Relaxed structures: BaFeTeO6

In BaFeTeO6, every Te atom was replaced by S or Se. Each began in the structure of BaFeTeO6, and the atoms and the lattice relaxed within its symmetry.

BaFeTeO6 (P312), spin-polarized, relaxed in PBEsol (VASP):
{"group": "P312", "cell": {"a": 5.096, "c": 5.734}, "sites": [["Ba", "1a", 0, 0, 0], ["Fe", "1d", "1/3", "2/3", 0.5], ["O", "6l", 0.0109, 0.3962, 0.6907], ["Te", "1f", "2/3", "1/3", 0.5]]}

BaFeTeO6 (P312), spin-polarized, relaxed in mBEEF (VASP):
{"group": "P312", "cell": {"a": 5.106, "c": 5.81}, "sites": [["Ba", "1a", 0, 0, 0], ["Fe", "1d", "1/3", "2/3", 0.5], ["O", "6l", 0.006, 0.3944, 0.6863], ["Te", "1f", "2/3", "1/3", 0.5]]}

BaFeTeO6 (P312), spin-polarized, relaxed in HSE06 (VASP):
{"group": "P312", "cell": {"a": 5.081, "c": 5.794}, "sites": [["Ba", "1a", 0, 0, 0], ["Fe", "1d", "1/3", "2/3", 0.5], ["O", "6l", 0.0049, 0.3926, 0.6855], ["Te", "1f", "2/3", "1/3", 0.5]]}

BaFeSO6 (P312), spin-polarized, relaxed in PBEsol (VASP):
{"group": "P312", "cell": {"a": 4.762, "c": 5.688}, "sites": [["Ba", "1a", 0, 0, 0], ["Fe", "1d", "1/3", "2/3", 0.5], ["O", "6l", 0.403, 0.0293, 0.6725], ["S", "1f", "2/3", "1/3", 0.5]]}

BaFeSO6 (P312), spin-polarized, relaxed in mBEEF (VASP):
{"group": "P312", "cell": {"a": 4.767, "c": 5.747}, "sites": [["Ba", "1a", 0, 0, 0], ["Fe", "1d", "1/3", "2/3", 0.5], ["O", "6l", 0.4048, 0.033, 0.6683], ["S", "1f", "2/3", "1/3", 0.5]]}

BaFeSO6 (P312), spin-polarized, relaxed in HSE06 (VASP):
{"group": "P312", "cell": {"a": 4.748, "c": 5.725}, "sites": [["Ba", "1a", 0, 0, 0], ["Fe", "1d", "1/3", "2/3", 0.5], ["O", "6l", 0.404, 0.0332, 0.6682], ["S", "1f", "2/3", "1/3", 0.5]]}

BaFeSeO6 (P312), spin-polarized, relaxed in PBEsol (VASP):
{"group": "P312", "cell": {"a": 4.926, "c": 5.725}, "sites": [["Ba", "1a", 0, 0, 0], ["Fe", "1d", "1/3", "2/3", 0.5], ["O", "6l", 0.3954, 0.0054, 0.6842], ["Se", "1f", "2/3", "1/3", 0.5]]}

BaFeSeO6 (P312), spin-polarized, relaxed in mBEEF (VASP):
{"group": "P312", "cell": {"a": 4.929, "c": 5.798}, "sites": [["Ba", "1a", 0, 0, 0], ["Fe", "1d", "1/3", "2/3", 0.5], ["O", "6l", 0.3972, 0.01, 0.6795], ["Se", "1f", "2/3", "1/3", 0.5]]}

BaFeSeO6 (P312), spin-polarized, relaxed in HSE06 (VASP):
{"group": "P312", "cell": {"a": 4.903, "c": 5.78}, "sites": [["Ba", "1a", 0, 0, 0], ["Fe", "1d", "1/3", "2/3", 0.5], ["O", "6l", 0.3965, 0.0121, 0.6783], ["Se", "1f", "2/3", "1/3", 0.5]]}

BaFeSeO6 (P312), held on the lattice of BaFeTeO6, spin-polarized, relaxed in r2SCAN (VASP):
{"group": "P312", "cell": {"a": 5.094, "c": 5.796}, "sites": [["Ba", "1a", 0, 0, 0], ["Fe", "1d", "1/3", "2/3", 0.5], ["O", "6l", 0.4024, 0.0109, 0.6799], ["Se", "1f", "2/3", "1/3", 0.5]]}

BaFeSeO6 (P312), held on the lattice of BaFeTeO6, spin-polarized, relaxed in PBEsol (VASP):
{"group": "P312", "cell": {"a": 5.099, "c": 5.733}, "sites": [["Ba", "1a", 0, 0, 0], ["Fe", "1d", "1/3", "2/3", 0.5], ["O", "6l", 0.4017, 0.0056, 0.6839], ["Se", "1f", "2/3", "1/3", 0.5]]}

BaFeSeO6 (P312), held on the lattice of BaFeTeO6, spin-polarized, relaxed in mBEEF (VASP):
{"group": "P312", "cell": {"a": 5.105, "c": 5.81}, "sites": [["Ba", "1a", 0, 0, 0], ["Fe", "1d", "1/3", "2/3", 0.5], ["O", "6l", 0.4035, 0.0114, 0.6789], ["Se", "1f", "2/3", "1/3", 0.5]]}

BaFeSeO6 (P312), held on the lattice of BaFeTeO6, spin-polarized, relaxed in HSE06 (VASP):
{"group": "P312", "cell": {"a": 5.08, "c": 5.795}, "sites": [["Ba", "1a", 0, 0, 0], ["Fe", "1d", "1/3", "2/3", 0.5], ["O", "6l", 0.4032, 0.0145, 0.6773], ["Se", "1f", "2/3", "1/3", 0.5]]}
